Monoclinic Ta2Mo2SSe7 from first principles

Ta2Mo2SSe7 was modelled from W2Mo2SSe7 (Pm; itself made from WSe2 by substitution) by replacing W by Ta.

How was it computed?
The geometry is from r2SCAN+D3(BJ) (VASP, 450 eV cutoff) under symmetry constraints. Single-point runs followed with LDA (GPAW). Values from rev-vdW-DF2 (VASP) follow a separate relaxation.

Computing times, on virtual CPUs of a shared Intel Xeon server
Method | k-points | One run
r2SCAN+D3(BJ) (VASP) | 5×9×3 | not given
r2SCAN+D3(BJ) (GPAW) | 5×9×3 | 6 min on 8 CPUs
rev-vdW-DF2 (VASP) | 5×9×3 | not given
LDA (GPAW) | 5×9×3 | 3.1 min on 4 CPUs
r2SCAN (VASP) | 5×9×3 | not given
HSE06 (VASP) | 3×5×1 | not given
One run is the wall time to compute the 12-atom cell from scratch, at fixed geometry with those k-points, plus any analysis of its bands, orbitals and charges, which differs between methods.

The formation energy's elemental references include the S8 molecule. The density of states is a broadened average over interpolated bands, and can be 20% or more from the value at the Fermi level itself.

Where are the atoms?
The crystal is monoclinic (Pm). Its primitive cell in extended XYZ format, in Å:
12
Lattice="-5.8358 0 0.0042 0 -3.3663 0 -0.0094 0 12.7965" pbc="T T T"
S -1.012 -1.683 8.052
Se -3.879 0 11.192
Se -4.878 -1.683 4.895
Se -3.867 0 7.909
Se -4.875 -1.683 1.537
Se -1.007 -1.683 11.252
Se -1.922 0 4.855
Se -1.927 0 1.578
Mo -1.907 0 9.562
Mo -0.95 -1.683 3.212
Ta -4.929 -1.683 9.543
Ta -3.92 0 3.216

What does the calculation predict?
Formation energy (eV/atom): r2SCAN+D3(BJ) gives −0.862, rev-vdW-DF2 gives −0.777
Volume per atom (Å³): r2SCAN+D3(BJ) gives 20.95, rev-vdW-DF2 gives 20.90
Density of states within 0.4 eV of E_F (states/eV per atom): r2SCAN+D3(BJ) gives 0.49, rev-vdW-DF2 gives 0.56, LDA gives 0.55

It has no band gap in r2SCAN+D3(BJ), and the states at the Fermi level are mainly Mo d and Ta d.